Relaxed structures: RbYbSe2

Biaxial strain was applied to RbYbSe2 in the (0001) plane. Positive strain is tensile. The atoms and the rest of the lattice relaxed, so that the only stress is the imposed one.

RbYbSe2 (R-3m), relaxed in HSE06 (VASP) (doubtful: two programs disagree under PBEsol):
{"group": "R-3m", "cell": {"a": 4.15, "c": 23.81}, "sites": [["Rb", "3a", 0, 0, 0], ["Se", "6c", 0, 0, 0.2307], ["Yb", "3b", 0, 0, 0.5]]}

RbYbSe2 (R-3m), relaxed in PBEsol (ABINIT) (doubtful: two programs disagree under PBEsol):
{"group": "R-3m", "cell": {"a": 4.173, "c": 23.574}, "sites": [["Rb", "3a", 0, 0, 0], ["Se", "6c", 0, 0, 0.2318], ["Yb", "3b", 0, 0, 0.5]]}

RbYbSe2 (R-3m), relaxed in OFR2 (VASP):
{"group": "R-3m", "cell": {"a": 4.109, "c": 23.511}, "sites": [["Rb", "3a", 0, 0, 0], ["Se", "6c", 0, 0, 0.2315], ["Yb", "3b", 0, 0, 0.5]]}

RbYbSe2 (R-3m), -1% biaxial strain in the (0001) plane, relaxed in HSE06 (VASP) (doubtful: two programs disagree under PBEsol):
{"group": "R-3m", "cell": {"a": 4.109, "c": 23.952}, "sites": [["Rb", "3a", 0, 0, 0], ["Se", "6c", 0, 0, 0.231], ["Yb", "3b", 0, 0, 0.5]]}

RbYbSe2 (R-3m), -1% biaxial strain in the (0001) plane, relaxed in PBEsol (ABINIT) (doubtful: two programs disagree under PBEsol):
{"group": "R-3m", "cell": {"a": 4.129, "c": 23.796}, "sites": [["Rb", "3a", 0, 0, 0], ["Se", "6c", 0, 0, 0.2322], ["Yb", "3b", 0, 0, 0.5]]}

RbYbSe2 (R-3m), -1% biaxial strain in the (0001) plane, relaxed in r2SCAN (VASP) (doubtful: two programs disagree under PBEsol):
{"group": "R-3m", "cell": {"a": 4.107, "c": 23.954}, "sites": [["Rb", "3a", 0, 0, 0], ["Se", "6c", 0, 0, 0.2312], ["Yb", "3b", 0, 0, 0.5]]}

RbYbSe2 (R-3m), -1% biaxial strain in the (0001) plane, relaxed in OFR2 (VASP):
{"group": "R-3m", "cell": {"a": 4.068, "c": 23.668}, "sites": [["Rb", "3a", 0, 0, 0], ["Se", "6c", 0, 0, 0.2318], ["Yb", "3b", 0, 0, 0.5]]}

RbYbSe2 (R-3m), -0.5% biaxial strain in the (0001) plane, relaxed in HSE06 (VASP) (doubtful: two programs disagree under PBEsol):
{"group": "R-3m", "cell": {"a": 4.129, "c": 23.881}, "sites": [["Rb", "3a", 0, 0, 0], ["Se", "6c", 0, 0, 0.2309], ["Yb", "3b", 0, 0, 0.5]]}

RbYbSe2 (R-3m), -0.5% biaxial strain in the (0001) plane, relaxed in PBEsol (ABINIT) (doubtful: two programs disagree under PBEsol):
{"group": "R-3m", "cell": {"a": 4.15, "c": 23.7}, "sites": [["Rb", "3a", 0, 0, 0], ["Se", "6c", 0, 0, 0.232], ["Yb", "3b", 0, 0, 0.5]]}

RbYbSe2 (R-3m), -0.5% biaxial strain in the (0001) plane, relaxed in r2SCAN (VASP) (doubtful: two programs disagree under PBEsol):
{"group": "R-3m", "cell": {"a": 4.128, "c": 23.88}, "sites": [["Rb", "3a", 0, 0, 0], ["Se", "6c", 0, 0, 0.231], ["Yb", "3b", 0, 0, 0.5]]}

RbYbSe2 (R-3m), -0.5% biaxial strain in the (0001) plane, relaxed in OFR2 (VASP):
{"group": "R-3m", "cell": {"a": 4.088, "c": 23.591}, "sites": [["Rb", "3a", 0, 0, 0], ["Se", "6c", 0, 0, 0.2317], ["Yb", "3b", 0, 0, 0.5]]}

RbYbSe2 (R-3m), +0.5% biaxial strain in the (0001) plane, relaxed in HSE06 (VASP) (doubtful: two programs disagree under PBEsol):
{"group": "R-3m", "cell": {"a": 4.171, "c": 23.739}, "sites": [["Rb", "3a", 0, 0, 0], ["Se", "6c", 0, 0, 0.2306], ["Yb", "3b", 0, 0, 0.5]]}

RbYbSe2 (R-3m), +0.5% biaxial strain in the (0001) plane, relaxed in PBEsol (ABINIT) (doubtful: two programs disagree under PBEsol):
{"group": "R-3m", "cell": {"a": 4.191, "c": 23.495}, "sites": [["Rb", "3a", 0, 0, 0], ["Se", "6c", 0, 0, 0.2316], ["Yb", "3b", 0, 0, 0.5]]}

RbYbSe2 (R-3m), +0.5% biaxial strain in the (0001) plane, relaxed in r2SCAN (VASP) (doubtful: two programs disagree under PBEsol):
{"group": "R-3m", "cell": {"a": 4.169, "c": 23.732}, "sites": [["Rb", "3a", 0, 0, 0], ["Se", "6c", 0, 0, 0.2307], ["Yb", "3b", 0, 0, 0.5]]}

RbYbSe2 (R-3m), +0.5% biaxial strain in the (0001) plane, relaxed in OFR2 (VASP):
{"group": "R-3m", "cell": {"a": 4.129, "c": 23.432}, "sites": [["Rb", "3a", 0, 0, 0], ["Se", "6c", 0, 0, 0.2314], ["Yb", "3b", 0, 0, 0.5]]}

RbYbSe2 (R-3m), +1% biaxial strain in the (0001) plane, relaxed in HSE06 (VASP) (doubtful: two programs disagree under PBEsol):
{"group": "R-3m", "cell": {"a": 4.192, "c": 23.666}, "sites": [["Rb", "3a", 0, 0, 0], ["Se", "6c", 0, 0, 0.2304], ["Yb", "3b", 0, 0, 0.5]]}

RbYbSe2 (R-3m), +1% biaxial strain in the (0001) plane, relaxed in PBEsol (ABINIT) (doubtful: two programs disagree under PBEsol):
{"group": "R-3m", "cell": {"a": 4.212, "c": 23.409}, "sites": [["Rb", "3a", 0, 0, 0], ["Se", "6c", 0, 0, 0.2313], ["Yb", "3b", 0, 0, 0.5]]}

RbYbSe2 (R-3m), +1% biaxial strain in the (0001) plane, relaxed in r2SCAN (VASP) (doubtful: two programs disagree under PBEsol):
{"group": "R-3m", "cell": {"a": 4.19, "c": 23.651}, "sites": [["Rb", "3a", 0, 0, 0], ["Se", "6c", 0, 0, 0.2306], ["Yb", "3b", 0, 0, 0.5]]}

RbYbSe2 (R-3m), +1% biaxial strain in the (0001) plane, relaxed in OFR2 (VASP):
{"group": "R-3m", "cell": {"a": 4.15, "c": 23.351}, "sites": [["Rb", "3a", 0, 0, 0], ["Se", "6c", 0, 0, 0.2312], ["Yb", "3b", 0, 0, 0.5]]}

RbYbSe2 (R-3m), +1% biaxial strain in the (0001) plane, other dimensions held, relaxed in HSE06 (VASP) (doubtful: two programs disagree under PBEsol):
{"group": "R-3m", "cell": {"a": 4.192, "c": 23.81}, "sites": [["Rb", "3a", 0, 0, 0], ["Se", "6c", 0, 0, 0.2302], ["Yb", "3b", 0, 0, 0.5]]}

RbYbSe2 (R-3m), +1% biaxial strain in the (0001) plane, other dimensions held, relaxed in PBEsol (ABINIT) (doubtful: two programs disagree under PBEsol):
{"group": "R-3m", "cell": {"a": 4.212, "c": 23.576}, "sites": [["Rb", "3a", 0, 0, 0], ["Se", "6c", 0, 0, 0.2312], ["Yb", "3b", 0, 0, 0.5]]}

RbYbSe2 (R-3m), +1% biaxial strain in the (0001) plane, other dimensions held, relaxed in r2SCAN (VASP) (doubtful: two programs disagree under PBEsol):
{"group": "R-3m", "cell": {"a": 4.19, "c": 23.807}, "sites": [["Rb", "3a", 0, 0, 0], ["Se", "6c", 0, 0, 0.2304], ["Yb", "3b", 0, 0, 0.5]]}

RbYbSe2 (R-3m), +1% biaxial strain in the (0001) plane, other dimensions held, relaxed in OFR2 (VASP):
{"group": "R-3m", "cell": {"a": 4.15, "c": 23.513}, "sites": [["Rb", "3a", 0, 0, 0], ["Se", "6c", 0, 0, 0.231], ["Yb", "3b", 0, 0, 0.5]]}
